Computed properties of ScCuHf2N4 (Cmcm)

ScCuHf2N4 was built from LaCuHf2N4 (Cmcm) by replacing La by Y, then replacing Y by Sc.

How was it computed?
Structure relaxed by PBEsol in our DFT code. Also run on that structure: the hybrid HSE06 (our DFT code) and r2SCAN (VASP). Relaxed separately: the machine-learned potential PET-OMat-S.

Computing times, on virtual CPUs of a shared AMD EPYC server
Method | k-points | One run
PBEsol (our DFT code) | 10×10×3 | 2.3 min on 1 CPU
r2SCAN (VASP) | 10×10×3 | not given
HISS (our DFT code) | 6×6×2 | 1.8 min on 8 CPUs
HSE06 (our DFT code) | 10×10×3 | 4 min on 16 CPUs
PET-OMat-S | n/a | under 1 s on 1 CPU
One run is the wall time to compute the 16-atom cell from scratch, at fixed geometry with those k-points, plus any analysis of its bands, orbitals and charges, which differs between methods.

A machine-learned potential finds that this structure, once disturbed, distorts and gains at least 43 meV per atom.

What does the calculation predict?
Property | Method and value
Band gap (eV) | PBEsol gives 0.26, HSE06 gives 1.08, r2SCAN gives 0.54
Formation energy (eV/atom) | PBEsol gives −1.371, PET-OMat-S gives −1.322
Volume per atom (Å³) | PBEsol gives 11.30, PET-OMat-S gives 11.64
Bulk modulus (GPa) | PET-OMat-S gives 186
Harmonic-mean electron mass (m_e) | HSE06 gives 0.463, r2SCAN gives 0.481
Harmonic-mean hole mass (m_e) | HSE06 gives 0.87, r2SCAN gives 0.98

The hybrid HISS in our DFT code disagrees on the band gap, giving 1.46 eV.

What is known of its stability?
At 0 K, PET-OMat-S finds it unstable, with imaginary vibration at the zone centre (down to 110i cm⁻¹).

Where are the atoms?
data_ScCuHf2N4
_symmetry_space_group_name_H-M 'Cmcm'
_symmetry_Int_Tables_number 63
_cell_length_a 3.148
_cell_length_b 10.448
_cell_length_c 10.999
_cell_angle_alpha 90
_cell_angle_beta 90
_cell_angle_gamma 90
loop_
_atom_site_label
_atom_site_fract_x
_atom_site_fract_y
_atom_site_fract_z
N1 0 0 0
N2 0 0.5319 0.25
N3 0 0.2702 0.1132
Cu1 0 0.1526 0.25
Sc1 0 0.1083 0.75
Hf1 0 0.6323 0.0568

Sc has 6 N at 2.15 to 2.52 Å.